Orthorhombic TiNbW2Al12 from first principles

The starting structure is that of NbMoAl6 (P4/mmm), with half of the Nb replaced by Ti and Mo replaced by W in one ordered arrangement.

How was it computed?
r2SCAN: meta-GGA DFT (our DFT code), gave the structure
HSE06: hybrid DFT (our DFT code), relaxed for itself
PBEsol: plane-wave DFT (our DFT code), relaxed for itself

Computing times, on virtual CPUs of a shared Intel Xeon server
Method | k-points | One run
r2SCAN (our DFT code) | 8×4×4 | 2.2 min on 2 CPUs
r2SCAN (VASP) | 8×4×4 | not given
PBEsol (our DFT code) | 8×4×4 | 3 min on 1 CPU
TM (VASP) | 8×4×4 | not given
SCAN (VASP) | 8×4×4 | not given
HSE03 (our DFT code) | 8×4×4 | 12 min on 6 CPUs
HSE06 (our DFT code) | 8×4×4 | 6.8 min on 16 CPUs
One run is the wall time to compute the 16-atom cell from scratch, at fixed geometry with those k-points, plus any analysis of its bands, orbitals and charges, which differs between methods.

HSE06 tends to make a metal's bands too wide and its moments too large, so a GGA is often nearer to measurement. The density of states is a broadened average over interpolated bands, and can be 20% or more from the value at the Fermi level itself. The k-mesh alone can make changes of about 3% in the density of states, so its trend here is hardly resolved.

Where are the atoms?
The crystal is orthorhombic (Pmmm). Its primitive cell in extended XYZ format, in Å:
16
Lattice="3.8039 0 0 0 0 -7.6219 0 8.3959 0" pbc="T T T"
Al 1.902 0 -3.811
Al 0 4.198 -5.686
Al 1.902 6.307 -5.708
Al 0 2.094 -3.811
Al 0 6.302 -3.811
Al 1.902 2.088 -5.708
Al 1.902 0 0
Al 0 4.198 -1.936
Al 1.902 6.307 -1.914
Al 0 2.083 0
Al 0 6.313 0
Al 1.902 2.088 -1.914
Ti 1.902 4.198 -3.811
Nb 1.902 4.198 0
W 0 0 -5.749
W 0 0 -1.873

What does the calculation predict?
Method | Formation energy (eV/atom) | Volume per atom (Å³) | Bulk modulus (GPa) | Density of states within 0.4 eV of E_F (states/eV per atom)
r2SCAN | −0.323 | 15.21 | n/a | 0.31
HSE06 | −0.330 | 15.19 | n/a | 0.25
PBEsol | −0.282 | 15.16 | 138 | 0.35

It has no band gap in r2SCAN. It has none in HSE03 or HSE06 either.

What is known of its stability?
At 0 K, the machine-learned potential PET-OMAD-S finds it unstable, with imaginary vibration in a supercell of 32 atoms (down to 47i cm⁻¹).